Relaxed structures: Hf2Pt2InSb

In Hf2Pt2InSb, a fraction x of the In atoms was replaced by Al. Every composition used one cell of 12 atoms with 2 of these sites, and the atoms and the lattice relaxed.

Hf2Pt2InSb (I-42d), relaxed in PBEsol (VASP):
{"group": "I-42d", "cell": {"a": 6.299, "c": 12.637}, "sites": [["Hf", "8c", 0, 0, 0.2452], ["In", "4a", 0, 0, 0], ["Pt", "8d", 0.2442, 0.75, 0.625], ["Sb", "4b", 0, 0, 0.5]]}

Hf2Pt2InSb (I-42d), relaxed in N12 (VASP):
{"group": "I-42d", "cell": {"a": 6.282, "c": 12.607}, "sites": [["Hf", "8c", 0, 0, 0.2453], ["In", "4a", 0, 0, 0], ["Pt", "8d", 0.243, 0.75, 0.625], ["Sb", "4b", 0, 0, 0.5]]}

Hf2Pt2InSb (I-42d), relaxed in vdW-DF-cx (SIESTA):
{"group": "I-42d", "cell": {"a": 6.337, "c": 12.715}, "sites": [["Hf", "8c", 0, 0, 0.2452], ["In", "4a", 0, 0, 0], ["Pt", "8d", 0.2464, 0.75, 0.625], ["Sb", "4b", 0, 0, 0.5]]}

Hf4Pt4AlInSb2 (I-4), relaxed in PBEsol (VASP):
{"group": "I-4", "cell": {"a": 6.262, "c": 12.549}, "sites": [["Al", "2c", 0, 0.5, 0.25], ["Hf", "4e", 0, 0, 0.2454], ["Hf", "4f", 0, 0.5, 0.0049], ["In", "2a", 0, 0, 0], ["Pt", "8g", 0.2414, 0.2532, 0.3716], ["Sb", "2b", 0, 0, 0.5], ["Sb", "2d", 0, 0.5, 0.75]]}

Hf4Pt4AlInSb2 (I-4), relaxed in N12 (VASP):
{"group": "I-4", "cell": {"a": 6.241, "c": 12.508}, "sites": [["Al", "2c", 0, 0.5, 0.25], ["Hf", "4e", 0, 0, 0.2455], ["Hf", "4f", 0, 0.5, 0.0049], ["In", "2a", 0, 0, 0], ["Pt", "8g", 0.2416, 0.2519, 0.3716], ["Sb", "2b", 0, 0, 0.5], ["Sb", "2d", 0, 0.5, 0.75]]}

Hf4Pt4AlInSb2 (I-4), relaxed in vdW-DF-cx (SIESTA):
{"group": "I-4", "cell": {"a": 6.301, "c": 12.627}, "sites": [["Al", "2c", 0, 0.5, 0.25], ["Hf", "4e", 0, 0, 0.2455], ["Hf", "4f", 0, 0.5, 0.0048], ["In", "2a", 0, 0, 0], ["Pt", "8g", 0.2411, 0.2555, 0.3714], ["Sb", "2b", 0, 0, 0.5], ["Sb", "2d", 0, 0.5, 0.75]]}

Hf2Pt2AlSb (I-42d), relaxed in PBEsol (VASP):
{"group": "I-42d", "cell": {"a": 6.228, "c": 12.444}, "sites": [["Al", "4a", 0, 0, 0], ["Hf", "8c", 0, 0, 0.2459], ["Pt", "8d", 0.2396, 0.75, 0.125], ["Sb", "4b", 0, 0, 0.5]]}

Hf2Pt2AlSb (I-42d), relaxed in N12 (VASP):
{"group": "I-42d", "cell": {"a": 6.203, "c": 12.393}, "sites": [["Al", "4a", 0, 0, 0], ["Hf", "8c", 0, 0, 0.2458], ["Pt", "8d", 0.2408, 0.75, 0.125], ["Sb", "4b", 0, 0, 0.5]]}
